Relaxed structures: Sn2SiGeO8

Biaxial strain was applied to Sn2SiGeO8 in the (001) plane. Positive strain is tensile. Indices refer to the conventional cell of the ordered crystal (Immm). The atoms and the rest of the lattice relaxed, so that the only stress is the imposed one.

Sn2SiGeO8 (Immm), -0.75% biaxial strain in the (001) plane, relaxed in PBEsol (VASP):
{"group": "Immm", "cell": {"a": 5.974, "b": 6.319, "c": 6.504}, "sites": [["Ge", "2c", 0, 0, 0.5], ["O", "4g", 0, 0.2161, 0], ["O", "4h", 0, 0.2887, 0.5], ["O", "8m", 0.2372, 0.5, 0.1799], ["Si", "2d", 0, 0.5, 0], ["Sn", "4e", 0.2492, 0, 0]]}

Sn2SiGeO8 (Immm), -1.5% biaxial strain in the (001) plane, relaxed in PBEsol (VASP):
{"group": "Immm", "cell": {"a": 5.929, "b": 6.271, "c": 6.517}, "sites": [["Ge", "2c", 0, 0, 0.5], ["O", "4g", 0, 0.2166, 0], ["O", "4h", 0, 0.2887, 0.5], ["O", "8m", 0.2375, 0.5, 0.1801], ["Si", "2d", 0, 0.5, 0], ["Sn", "4e", 0.249, 0, 0]]}

Sn2SiGeO8 (Immm), -2.25% biaxial strain in the (001) plane, relaxed in PBEsol (VASP):
{"group": "Immm", "cell": {"a": 5.884, "b": 6.224, "c": 6.53}, "sites": [["Ge", "2c", 0, 0, 0.5], ["O", "4g", 0, 0.217, 0], ["O", "4h", 0, 0.2887, 0.5], ["O", "8m", 0.2378, 0.5, 0.1804], ["Si", "2d", 0, 0.5, 0], ["Sn", "4e", 0.2489, 0, 0]]}

Sn2SiGeO8 (Immm), -2.25% biaxial strain in the (001) plane, other dimensions held, relaxed in PBEsol (VASP):
{"group": "Immm", "cell": {"a": 5.884, "b": 6.224, "c": 6.491}, "sites": [["Ge", "2c", 0, 0, 0.5], ["O", "4g", 0, 0.2172, 0], ["O", "4h", 0, 0.2885, 0.5], ["O", "8m", 0.2377, 0.5, 0.1806], ["Si", "2d", 0, 0.5, 0], ["Sn", "4e", 0.2489, 0, 0]]}
